Relaxed structures: InAlW2O8

In InAlW2O8, every In atom was replaced by Li, Na, Cu or Tl. Each began in the structure of InAlW2O8, and the atoms and the lattice relaxed within its symmetry.

InAlW2O8 (P-3m1), unstable to distortion according to a learned potential, relaxed in HSE06 (VASP):
{"group": "P-3m1", "cell": {"a": 5.59, "c": 7.528}, "sites": [["Al", "1b", 0, 0, 0.5], ["In", "1a", 0, 0, 0], ["O", "2d", "1/3", "2/3", 0.0484], ["O", "6i", 0.158, 0.316, 0.3529], ["W", "2d", "1/3", "2/3", 0.2796]]}

InAlW2O8 (P-3m1), unstable to distortion according to a learned potential, relaxed in PBEsol (VASP):
{"group": "P-3m1", "cell": {"a": 5.599, "c": 7.167}, "sites": [["Al", "1b", 0, 0, 0.5], ["In", "1a", 0, 0, 0], ["O", "2d", "1/3", "2/3", 0.0224], ["O", "6i", 0.1572, 0.3144, 0.345], ["W", "2d", "1/3", "2/3", 0.2673]]}

InAlW2O8 (P-3m1), unstable to distortion according to a learned potential, relaxed in r2SCAN (VASP):
{"group": "P-3m1", "cell": {"a": 5.597, "c": 7.223}, "sites": [["Al", "1b", 0, 0, 0.5], ["In", "1a", 0, 0, 0], ["O", "2d", "1/3", "2/3", 0.027], ["O", "6i", 0.1573, 0.3146, 0.3468], ["W", "2d", "1/3", "2/3", 0.2695]]}

InAlW2O8 (P-3m1), unstable to distortion according to a learned potential, relaxed in AM05 (SIESTA):
{"group": "P-3m1", "cell": {"a": 5.62, "c": 7.305}, "sites": [["Al", "1b", 0, 0, 0.5], ["In", "1a", 0, 0, 0], ["O", "2d", "1/3", "2/3", 0.0324], ["O", "6i", 0.1577, 0.3154, 0.347], ["W", "2d", "1/3", "2/3", 0.2723]]}

LiAlW2O8 (P-3m1), unstable to distortion according to a learned potential, relaxed in PBEsol (VASP):
{"group": "P-3m1", "cell": {"a": 5.602, "c": 5.634}, "sites": [["Al", "1b", 0, 0, 0.5], ["Li", "1a", 0, 0, 0], ["O", "2d", "1/3", "2/3", 0.9001], ["O", "6i", 0.1547, 0.3094, 0.2981], ["W", "2d", "1/3", "2/3", 0.2089]]}

LiAlW2O8 (P-3m1), unstable to distortion according to a learned potential, relaxed in r2SCAN (VASP):
{"group": "P-3m1", "cell": {"a": 5.606, "c": 5.572}, "sites": [["Al", "1b", 0, 0, 0.5], ["Li", "1a", 0, 0, 0], ["O", "2d", "1/3", "2/3", 0.8966], ["O", "6i", 0.1547, 0.3094, 0.297], ["W", "2d", "1/3", "2/3", 0.2081]]}

LiAlW2O8 (P-3m1), unstable to distortion according to a learned potential, relaxed in AM05 (SIESTA):
{"group": "P-3m1", "cell": {"a": 5.612, "c": 5.779}, "sites": [["Al", "1b", 0, 0, 0.5], ["Li", "1a", 0, 0, 0], ["O", "2d", "1/3", "2/3", 0.9134], ["O", "6i", 0.1554, 0.3108, 0.302], ["W", "2d", "1/3", "2/3", 0.2141]]}

NaAlW2O8 (P-3m1), relaxed in PBEsol (VASP):
{"group": "P-3m1", "cell": {"a": 5.577, "c": 6.292}, "sites": [["Al", "1b", 0, 0, 0.5], ["Na", "1a", 0, 0, 0], ["O", "2d", "1/3", "2/3", 0.9549], ["O", "6i", 0.1562, 0.3125, 0.3209], ["W", "2d", "1/3", "2/3", 0.2333]]}

NaAlW2O8 (P-3m1), relaxed in r2SCAN (VASP):
{"group": "P-3m1", "cell": {"a": 5.573, "c": 6.222}, "sites": [["Al", "1b", 0, 0, 0.5], ["Na", "1a", 0, 0, 0], ["O", "2d", "1/3", "2/3", 0.95], ["O", "6i", 0.1562, 0.3124, 0.3195], ["W", "2d", "1/3", "2/3", 0.2311]]}

NaAlW2O8 (P-3m1), relaxed in AM05 (SIESTA):
{"group": "P-3m1", "cell": {"a": 5.601, "c": 6.398}, "sites": [["Al", "1b", 0, 0, 0.5], ["Na", "1a", 0, 0, 0], ["O", "2d", "1/3", "2/3", 0.9649], ["O", "6i", 0.1568, 0.3136, 0.3231], ["W", "2d", "1/3", "2/3", 0.2381]]}

CuAlW2O8 (P-3m1), unstable to distortion according to a learned potential, relaxed in PBEsol (VASP):
{"group": "P-3m1", "cell": {"a": 5.623, "c": 5.591}, "sites": [["Al", "1b", 0, 0, 0.5], ["Cu", "1a", 0, 0, 0], ["O", "2d", "1/3", "2/3", 0.8952], ["O", "6i", 0.1546, 0.3091, 0.2965], ["W", "2d", "1/3", "2/3", 0.2068]]}

CuAlW2O8 (P-3m1), unstable to distortion according to a learned potential, relaxed in r2SCAN (VASP):
{"group": "P-3m1", "cell": {"a": 5.61, "c": 5.678}, "sites": [["Al", "1b", 0, 0, 0.5], ["Cu", "1a", 0, 0, 0], ["O", "2d", "1/3", "2/3", 0.9042], ["O", "6i", 0.1549, 0.3097, 0.3008], ["W", "2d", "1/3", "2/3", 0.2107]]}

CuAlW2O8 (P-3m1), unstable to distortion according to a learned potential, relaxed in AM05 (SIESTA):
{"group": "P-3m1", "cell": {"a": 5.63, "c": 5.692}, "sites": [["Al", "1b", 0, 0, 0.5], ["Cu", "1a", 0, 0, 0], ["O", "2d", "1/3", "2/3", 0.9043], ["O", "6i", 0.1554, 0.3108, 0.2995], ["W", "2d", "1/3", "2/3", 0.2097]]}

TlAlW2O8 (P-3m1), relaxed in PBEsol (VASP):
{"group": "P-3m1", "cell": {"a": 5.595, "c": 7.302}, "sites": [["Al", "1b", 0, 0, 0.5], ["O", "2d", "1/3", "2/3", 0.0307], ["O", "6i", 0.1574, 0.3147, 0.348], ["Tl", "1a", 0, 0, 0], ["W", "2d", "1/3", "2/3", 0.2711]]}

TlAlW2O8 (P-3m1), relaxed in r2SCAN (VASP):
{"group": "P-3m1", "cell": {"a": 5.591, "c": 7.344}, "sites": [["Al", "1b", 0, 0, 0.5], ["O", "2d", "1/3", "2/3", 0.0341], ["O", "6i", 0.1575, 0.3149, 0.3495], ["Tl", "1a", 0, 0, 0], ["W", "2d", "1/3", "2/3", 0.2728]]}

TlAlW2O8 (P-3m1), relaxed in AM05 (SIESTA):
{"group": "P-3m1", "cell": {"a": 5.616, "c": 7.457}, "sites": [["Al", "1b", 0, 0, 0.5], ["O", "2d", "1/3", "2/3", 0.0413], ["O", "6i", 0.1578, 0.3157, 0.3503], ["Tl", "1a", 0, 0, 0], ["W", "2d", "1/3", "2/3", 0.2764]]}

NaAlW2O8 (P-3m1), held on the lattice of InAlW2O8, relaxed in HSE06 (VASP):
{"group": "P-3m1", "cell": {"a": 5.589, "c": 7.534}, "sites": [["Al", "1b", 0, 0, 0.5], ["Na", "1a", 0, 0, 0], ["O", "2d", "1/3", "2/3", 0.0459], ["O", "6i", 0.1578, 0.3156, 0.3506], ["W", "2d", "1/3", "2/3", 0.2768]]}

NaAlW2O8 (P-3m1), held on the lattice of InAlW2O8, relaxed in PBEsol (VASP):
{"group": "P-3m1", "cell": {"a": 5.599, "c": 7.167}, "sites": [["Al", "1b", 0, 0, 0.5], ["Na", "1a", 0, 0, 0], ["O", "2d", "1/3", "2/3", 0.0193], ["O", "6i", 0.1568, 0.3136, 0.3416], ["W", "2d", "1/3", "2/3", 0.2639]]}

NaAlW2O8 (P-3m1), held on the lattice of InAlW2O8, relaxed in r2SCAN (VASP):
{"group": "P-3m1", "cell": {"a": 5.597, "c": 7.222}, "sites": [["Al", "1b", 0, 0, 0.5], ["Na", "1a", 0, 0, 0], ["O", "2d", "1/3", "2/3", 0.0229], ["O", "6i", 0.157, 0.3139, 0.3431], ["W", "2d", "1/3", "2/3", 0.2654]]}

NaAlW2O8 (P-3m1), held on the lattice of InAlW2O8, relaxed in AM05 (SIESTA):
{"group": "P-3m1", "cell": {"a": 5.621, "c": 7.304}, "sites": [["Al", "1b", 0, 0, 0.5], ["Na", "1a", 0, 0, 0], ["O", "2d", "1/3", "2/3", 0.0296], ["O", "6i", 0.1574, 0.3147, 0.3441], ["W", "2d", "1/3", "2/3", 0.2693]]}
